Crystal record: Mn2Cd5Ga (Pbam)

This crystal was built from Mn2Zn5Ga (Pbam) by replacing Zn by Cd.

Method
Our DFT code relaxed the cell in r2SCAN, with our DFT code's soft PAW datasets, plane waves to 500 eV, Gaussian smearing of 0.1 eV. A copy was also relaxed with the hybrid HSE06 (our DFT code) and PBEsol (our DFT code).

Computing times, on virtual CPUs of a shared AMD EPYC server
Method | k-points | One run
r2SCAN (our DFT code) | 6×3×8 | 2.3 min on 4 CPUs
PBEsol (our DFT code) | 6×3×8 | 1.9 min on 2 CPUs
MS0 (VASP) | 6×3×8 | not given
r2SCAN+rVV10 (our DFT code) | 6×3×8 | 74 s on 4 CPUs
HSE06 (our DFT code) | 6×3×8 | 2.5 min on 16 CPUs
PBEsol+DMFT (w2dynamics) | 8×6×4 | not given
One run is the wall time to compute the 16-atom cell from scratch, at fixed geometry with those k-points, plus any analysis of its bands, orbitals and charges, which differs between methods. DMFT's k-points and times are for primitive cells, which can have fewer atoms, and one run covers its bands and all the iterations of its loop.

r2SCAN: This metal's shear constants change too much with the k-mesh or smearing to give. r2SCAN tends to overstate a metal's moments. The formation energy's elemental references include antiferromagnetic fcc Mn. HSE06 tends to make a metal's bands too wide and its moments too large, so a GGA is often nearer to measurement. Bulk Mn2Cd5Ga was computed with parallel spins. At its relaxed geometry under PBEsol, the lower of two antiparallel starts ends within 15 meV per magnetic atom, so the true order is left open. That test may not hold for r2SCAN, which finds much larger moments.

Structure
The crystal is orthorhombic (Pbam). Its primitive cell in extended XYZ format, in Å:
16
Lattice="6.0196 0 0 0 12.081 0 0 0 4.1662" pbc="T T T"
Mn 1.293 4.695 0
Mn 4.726 7.386 0
Mn 4.303 1.346 0
Mn 1.716 10.735 0
Cd 0 0 2.083
Cd 3.01 6.04 2.083
Cd 1.385 1.576 0
Cd 4.634 10.505 0
Cd 4.395 4.465 0
Cd 1.625 7.616 0
Cd 0.145 9.079 2.083
Cd 5.875 3.002 2.083
Cd 3.155 9.043 2.083
Cd 2.865 3.038 2.083
Ga 0 6.04 2.083
Ga 3.01 0 2.083

Stability
At 0 K, PBEsol finds no imaginary vibration at the zone centre. In r2SCAN it is unstable against its elements.

Properties
Method | Formation energy (eV/atom) | Spin moment per atom (μB) | Volume per atom (Å³) | Bulk modulus (GPa)
r2SCAN | 0.045 | 0.95 | 18.94 | 62
HSE06 | 0.021 | 1.05 | 20.07 | n/a
PBEsol | 0.166 | 0.79 | 17.61 | 79

It has no band gap in r2SCAN, and the states at the Fermi level are mainly Mn d and Cd p. It has none in HSE06 either. Dynamical mean-field theory (PBEsol+DMFT in w2dynamics; U = 6 eV and J = 0.76 eV on Mn d) describes the paramagnet at 600 K. Such results depend on U and J. The paramagnet is a metal whose carriers scatter strongly off the large moments of Mn, so no mass enhancement is given. It has unscreened d moments of up to 3.4 μB.